Relaxed structures: Ga2Al4N3P3

Biaxial strain was applied to Ga2Al4N3P3 in the (100) plane. Positive strain is tensile. Indices refer to the conventional cell of the ordered crystal (Cm). The atoms and the rest of the lattice relaxed, so that the only stress is the imposed one.

Ga2Al4N3P3 (Cm), relaxed in PBEsol (VASP):
{"group": "Cm", "cell": {"a": 18.114, "b": 3.488, "c": 5.701, "beta": 90.28}, "sites": [["Al", "2a", 0.1246, 0, 0.5411], ["Al", "2a", 0.2061, 0, 0.0375], ["Al", "2a", 0.4061, 0.5, 0.9668], ["Al", "2a", 0.445, 0, 0.5463], ["Ga", "2a", 0.0592, 0.5, 0.9669], ["Ga", "2a", 0.2616, 0.5, 0.4689], ["N", "2a", 0.1119, 0, 0.8749], ["N", "2a", 0.2134, 0, 0.3709], ["N", "2a", 0.452, 0, 0.8773], ["P", "2a", 0.0601, 0.5, 0.3783], ["P", "2a", 0.2754, 0.5, 0.8786], ["P", "2a", 0.3846, 0.5, 0.3724]]}

Ga2Al4N3P3 (Cm), -2% biaxial strain in the (100) plane, relaxed in HSE06 (VASP):
{"group": "Cm", "cell": {"a": 18.388, "b": 3.417, "c": 5.581, "beta": 90.32}, "sites": [["Al", "2a", 0.1244, 0, 0.5378], ["Al", "2a", 0.2063, 0, 0.0343], ["Al", "2a", 0.4066, 0.5, 0.9676], ["Al", "2a", 0.4451, 0, 0.5443], ["Ga", "2a", 0.0595, 0.5, 0.9644], ["Ga", "2a", 0.2612, 0.5, 0.4698], ["N", "2a", 0.1133, 0, 0.8749], ["N", "2a", 0.2122, 0, 0.3718], ["N", "2a", 0.453, 0, 0.8785], ["P", "2a", 0.0584, 0.5, 0.3796], ["P", "2a", 0.2771, 0.5, 0.8822], ["P", "2a", 0.3828, 0.5, 0.3749]]}

Ga2Al4N3P3 (Cm), -2% biaxial strain in the (100) plane, relaxed in PBEsol (VASP):
{"group": "Cm", "cell": {"a": 18.395, "b": 3.418, "c": 5.587, "beta": 90.42}, "sites": [["Al", "2a", 0.1242, 0, 0.5379], ["Al", "2a", 0.2064, 0, 0.0345], ["Al", "2a", 0.4072, 0.5, 0.967], ["Al", "2a", 0.4449, 0, 0.544], ["Ga", "2a", 0.0597, 0.5, 0.9642], ["Ga", "2a", 0.261, 0.5, 0.471], ["N", "2a", 0.1131, 0, 0.8752], ["N", "2a", 0.2123, 0, 0.3724], ["N", "2a", 0.4534, 0, 0.8793], ["P", "2a", 0.0581, 0.5, 0.378], ["P", "2a", 0.2776, 0.5, 0.8823], ["P", "2a", 0.3821, 0.5, 0.3742]]}

Ga2Al4N3P3 (Cm), -2% biaxial strain in the (100) plane, relaxed in r2SCAN (VASP):
{"group": "Cm", "cell": {"a": 18.391, "b": 3.424, "c": 5.585, "beta": 90.33}, "sites": [["Al", "2a", 0.1243, 0, 0.5373], ["Al", "2a", 0.2066, 0, 0.0339], ["Al", "2a", 0.4064, 0.5, 0.9674], ["Al", "2a", 0.445, 0, 0.5439], ["Ga", "2a", 0.0595, 0.5, 0.9661], ["Ga", "2a", 0.2616, 0.5, 0.4707], ["N", "2a", 0.1135, 0, 0.8746], ["N", "2a", 0.2121, 0, 0.3713], ["N", "2a", 0.4526, 0, 0.8782], ["P", "2a", 0.0584, 0.5, 0.38], ["P", "2a", 0.277, 0.5, 0.8821], ["P", "2a", 0.383, 0.5, 0.3746]]}

Ga2Al4N3P3 (Cm), -1% biaxial strain in the (100) plane, relaxed in HSE06 (VASP):
{"group": "Cm", "cell": {"a": 18.256, "b": 3.452, "c": 5.638, "beta": 90.26}, "sites": [["Al", "2a", 0.1245, 0, 0.5392], ["Al", "2a", 0.2062, 0, 0.0357], ["Al", "2a", 0.4061, 0.5, 0.9675], ["Al", "2a", 0.4452, 0, 0.5454], ["Ga", "2a", 0.0593, 0.5, 0.9657], ["Ga", "2a", 0.2615, 0.5, 0.469], ["N", "2a", 0.1127, 0, 0.8747], ["N", "2a", 0.2127, 0, 0.3711], ["N", "2a", 0.4524, 0, 0.8775], ["P", "2a", 0.0593, 0.5, 0.3797], ["P", "2a", 0.2761, 0.5, 0.8805], ["P", "2a", 0.384, 0.5, 0.374]]}

Ga2Al4N3P3 (Cm), -1% biaxial strain in the (100) plane, relaxed in PBEsol (VASP):
{"group": "Cm", "cell": {"a": 18.251, "b": 3.453, "c": 5.644, "beta": 90.35}, "sites": [["Al", "2a", 0.1244, 0, 0.5396], ["Al", "2a", 0.2063, 0, 0.0361], ["Al", "2a", 0.4066, 0.5, 0.9668], ["Al", "2a", 0.445, 0, 0.5451], ["Ga", "2a", 0.0594, 0.5, 0.9657], ["Ga", "2a", 0.2613, 0.5, 0.47], ["N", "2a", 0.1125, 0, 0.8751], ["N", "2a", 0.2129, 0, 0.3717], ["N", "2a", 0.4527, 0, 0.8783], ["P", "2a", 0.0591, 0.5, 0.3781], ["P", "2a", 0.2765, 0.5, 0.8804], ["P", "2a", 0.3833, 0.5, 0.3732]]}

Ga2Al4N3P3 (Cm), -1% biaxial strain in the (100) plane, relaxed in r2SCAN (VASP):
{"group": "Cm", "cell": {"a": 18.26, "b": 3.459, "c": 5.642, "beta": 90.27}, "sites": [["Al", "2a", 0.1244, 0, 0.5386], ["Al", "2a", 0.2065, 0, 0.0354], ["Al", "2a", 0.4059, 0.5, 0.9674], ["Al", "2a", 0.4451, 0, 0.5449], ["Ga", "2a", 0.0593, 0.5, 0.9671], ["Ga", "2a", 0.2619, 0.5, 0.4702], ["N", "2a", 0.113, 0, 0.8743], ["N", "2a", 0.2127, 0, 0.3707], ["N", "2a", 0.452, 0, 0.8771], ["P", "2a", 0.0592, 0.5, 0.3799], ["P", "2a", 0.2761, 0.5, 0.8806], ["P", "2a", 0.3841, 0.5, 0.3737]]}

Ga2Al4N3P3 (Cm), +1% biaxial strain in the (100) plane, relaxed in HSE06 (VASP):
{"group": "Cm", "cell": {"a": 18.003, "b": 3.522, "c": 5.752, "beta": 90.17}, "sites": [["Al", "2a", 0.1248, 0, 0.5418], ["Al", "2a", 0.2059, 0, 0.0382], ["Al", "2a", 0.4052, 0.5, 0.9675], ["Al", "2a", 0.4452, 0, 0.5474], ["Ga", "2a", 0.0589, 0.5, 0.9678], ["Ga", "2a", 0.2619, 0.5, 0.4674], ["N", "2a", 0.1117, 0, 0.8743], ["N", "2a", 0.2137, 0, 0.3697], ["N", "2a", 0.4512, 0, 0.8756], ["P", "2a", 0.061, 0.5, 0.3801], ["P", "2a", 0.2742, 0.5, 0.8776], ["P", "2a", 0.3862, 0.5, 0.3725]]}

Ga2Al4N3P3 (Cm), +1% biaxial strain in the (100) plane, relaxed in PBEsol (VASP):
{"group": "Cm", "cell": {"a": 17.984, "b": 3.523, "c": 5.758, "beta": 90.23}, "sites": [["Al", "2a", 0.1247, 0, 0.5424], ["Al", "2a", 0.206, 0, 0.0388], ["Al", "2a", 0.4056, 0.5, 0.9668], ["Al", "2a", 0.4451, 0, 0.5473], ["Ga", "2a", 0.0591, 0.5, 0.9679], ["Ga", "2a", 0.2618, 0.5, 0.468], ["N", "2a", 0.1114, 0, 0.8747], ["N", "2a", 0.2139, 0, 0.3702], ["N", "2a", 0.4513, 0, 0.8764], ["P", "2a", 0.061, 0.5, 0.3785], ["P", "2a", 0.2744, 0.5, 0.8771], ["P", "2a", 0.3857, 0.5, 0.3718]]}

Ga2Al4N3P3 (Cm), +1% biaxial strain in the (100) plane, relaxed in r2SCAN (VASP):
{"group": "Cm", "cell": {"a": 18.015, "b": 3.528, "c": 5.756, "beta": 90.18}, "sites": [["Al", "2a", 0.1246, 0, 0.541], ["Al", "2a", 0.2062, 0, 0.0379], ["Al", "2a", 0.4051, 0.5, 0.9675], ["Al", "2a", 0.4451, 0, 0.5467], ["Ga", "2a", 0.0589, 0.5, 0.9692], ["Ga", "2a", 0.2623, 0.5, 0.4691], ["N", "2a", 0.112, 0, 0.8738], ["N", "2a", 0.2136, 0, 0.3694], ["N", "2a", 0.4508, 0, 0.8751], ["P", "2a", 0.0609, 0.5, 0.3803], ["P", "2a", 0.2743, 0.5, 0.8779], ["P", "2a", 0.3862, 0.5, 0.3722]]}

Ga2Al4N3P3 (Cm), +2% biaxial strain in the (100) plane, relaxed in HSE06 (VASP):
{"group": "Cm", "cell": {"a": 17.888, "b": 3.557, "c": 5.809, "beta": 90.13}, "sites": [["Al", "2a", 0.1249, 0, 0.5427], ["Al", "2a", 0.2058, 0, 0.0393], ["Al", "2a", 0.4048, 0.5, 0.9677], ["Al", "2a", 0.4452, 0, 0.5483], ["Ga", "2a", 0.0588, 0.5, 0.9685], ["Ga", "2a", 0.2621, 0.5, 0.4667], ["N", "2a", 0.1113, 0, 0.8741], ["N", "2a", 0.2142, 0, 0.3691], ["N", "2a", 0.4506, 0, 0.8747], ["P", "2a", 0.0618, 0.5, 0.3804], ["P", "2a", 0.2734, 0.5, 0.8765], ["P", "2a", 0.3872, 0.5, 0.372]]}

Ga2Al4N3P3 (Cm), +2% biaxial strain in the (100) plane, relaxed in PBEsol (VASP):
{"group": "Cm", "cell": {"a": 17.859, "b": 3.558, "c": 5.815, "beta": 90.18}, "sites": [["Al", "2a", 0.1248, 0, 0.5435], ["Al", "2a", 0.2059, 0, 0.0399], ["Al", "2a", 0.4052, 0.5, 0.9669], ["Al", "2a", 0.445, 0, 0.5484], ["Ga", "2a", 0.0589, 0.5, 0.9688], ["Ga", "2a", 0.2619, 0.5, 0.4671], ["N", "2a", 0.111, 0, 0.8745], ["N", "2a", 0.2144, 0, 0.3695], ["N", "2a", 0.4507, 0, 0.8756], ["P", "2a", 0.0619, 0.5, 0.3788], ["P", "2a", 0.2735, 0.5, 0.8758], ["P", "2a", 0.3868, 0.5, 0.3713]]}

Ga2Al4N3P3 (Cm), +2% biaxial strain in the (100) plane, relaxed in r2SCAN (VASP):
{"group": "Cm", "cell": {"a": 17.901, "b": 3.563, "c": 5.813, "beta": 90.15}, "sites": [["Al", "2a", 0.1247, 0, 0.5418], ["Al", "2a", 0.2062, 0, 0.0388], ["Al", "2a", 0.4047, 0.5, 0.9678], ["Al", "2a", 0.445, 0, 0.5476], ["Ga", "2a", 0.0588, 0.5, 0.9699], ["Ga", "2a", 0.2624, 0.5, 0.4685], ["N", "2a", 0.1116, 0, 0.8735], ["N", "2a", 0.214, 0, 0.3687], ["N", "2a", 0.4503, 0, 0.8742], ["P", "2a", 0.0616, 0.5, 0.3805], ["P", "2a", 0.2735, 0.5, 0.8769], ["P", "2a", 0.3871, 0.5, 0.3718]]}

Ga2Al4N3P3 (Cm), +2% biaxial strain in the (100) plane, other dimensions held, relaxed in HSE06 (VASP):
{"group": "Cm", "cell": {"a": 18.126, "b": 3.557, "c": 5.809, "beta": 90.22}, "sites": [["Al", "2a", 0.1248, 0, 0.5412], ["Al", "2a", 0.2059, 0, 0.0383], ["Al", "2a", 0.4049, 0.5, 0.9682], ["Al", "2a", 0.4454, 0, 0.5476], ["Ga", "2a", 0.0589, 0.5, 0.968], ["Ga", "2a", 0.2621, 0.5, 0.4675], ["N", "2a", 0.1119, 0, 0.8737], ["N", "2a", 0.2136, 0, 0.3693], ["N", "2a", 0.4511, 0, 0.8747], ["P", "2a", 0.0612, 0.5, 0.3807], ["P", "2a", 0.2738, 0.5, 0.8776], ["P", "2a", 0.3865, 0.5, 0.3732]]}

Ga2Al4N3P3 (Cm), +2% biaxial strain in the (100) plane, other dimensions held, relaxed in PBEsol (VASP):
{"group": "Cm", "cell": {"a": 18.114, "b": 3.558, "c": 5.815, "beta": 90.29}, "sites": [["Al", "2a", 0.1248, 0, 0.5419], ["Al", "2a", 0.2059, 0, 0.0388], ["Al", "2a", 0.4053, 0.5, 0.9674], ["Al", "2a", 0.4452, 0, 0.5475], ["Ga", "2a", 0.0589, 0.5, 0.9681], ["Ga", "2a", 0.2619, 0.5, 0.468], ["N", "2a", 0.1116, 0, 0.8741], ["N", "2a", 0.2138, 0, 0.3698], ["N", "2a", 0.4512, 0, 0.8756], ["P", "2a", 0.0612, 0.5, 0.3792], ["P", "2a", 0.274, 0.5, 0.8771], ["P", "2a", 0.3861, 0.5, 0.3725]]}

Ga2Al4N3P3 (Cm), +2% biaxial strain in the (100) plane, other dimensions held, relaxed in r2SCAN (VASP):
{"group": "Cm", "cell": {"a": 18.134, "b": 3.563, "c": 5.813, "beta": 90.23}, "sites": [["Al", "2a", 0.1247, 0, 0.5405], ["Al", "2a", 0.2062, 0, 0.0378], ["Al", "2a", 0.4048, 0.5, 0.9682], ["Al", "2a", 0.4452, 0, 0.547], ["Ga", "2a", 0.0589, 0.5, 0.9695], ["Ga", "2a", 0.2624, 0.5, 0.4691], ["N", "2a", 0.1122, 0, 0.8731], ["N", "2a", 0.2135, 0, 0.3689], ["N", "2a", 0.4507, 0, 0.8743], ["P", "2a", 0.0611, 0.5, 0.3809], ["P", "2a", 0.2739, 0.5, 0.8779], ["P", "2a", 0.3865, 0.5, 0.3729]]}
